Computed properties of Pd3PtGe4 (Pm)

Pd3PtGe4 was modelled from PtSi (Pnma) by replacing Si by Ge, then replacing 75% of the Pt by Pd in an ordered pattern.

PBEsol: plane-wave DFT (GPAW), gave the structure
SevenNet-l3i5: machine-learned potential, relaxed for itself

Computing times, on virtual CPUs of a shared server
Method | k-points | One run
PBEsol (GPAW) | 6×10×6 | 2.1 min on 4 CPUs
r2SCAN+rVV10 (VASP) | 6×10×6 | not given
SevenNet-l3i5 | n/a | under 1 s on 1 CPU
One run is the wall time to compute the 8-atom cell from scratch, at fixed geometry with those k-points, plus any analysis of its bands, orbitals and charges, which differs between methods.

The density of states is a broadened average over interpolated bands, and can be 20% or more from the value at the Fermi level itself.

data_Pd3PtGe4
_symmetry_space_group_name_H-M 'Pm'
_symmetry_Int_Tables_number 6
_cell_length_a 5.719
_cell_length_b 3.613
_cell_length_c 6.164
_cell_angle_alpha 90
_cell_angle_beta 90.02
_cell_angle_gamma 90
loop_
_atom_site_label
_atom_site_fract_x
_atom_site_fract_y
_atom_site_fract_z
Ge1 0.6842 0 0.0831
Ge2 0.3139 0.5 0.9168
Ge3 0.1855 0 0.4167
Ge4 0.8165 0.5 0.5831
Pd1 0.5049 0 0.6878
Pd2 0.4956 0.5 0.3102
Pt1 0.0041 0 0.8106
Pd3 0.9954 0.5 0.1918

At 0 K, SevenNet-l3i5 finds no imaginary vibration in a supercell of 64 atoms. Its PBEsol energy of mixing from PtGe and PdGe in the Pnma structure is −7 meV/atom.

Method | Formation energy (eV/atom) | Volume per atom (Å³) | Bulk modulus (GPa) | Density of states within 0.4 eV of E_F (states/eV per atom)
PBEsol | −0.524 | 15.92 | n/a | 0.27
SevenNet-l3i5 | −0.470 | 16.79 | 115 | n/a

It has no band gap in PBEsol.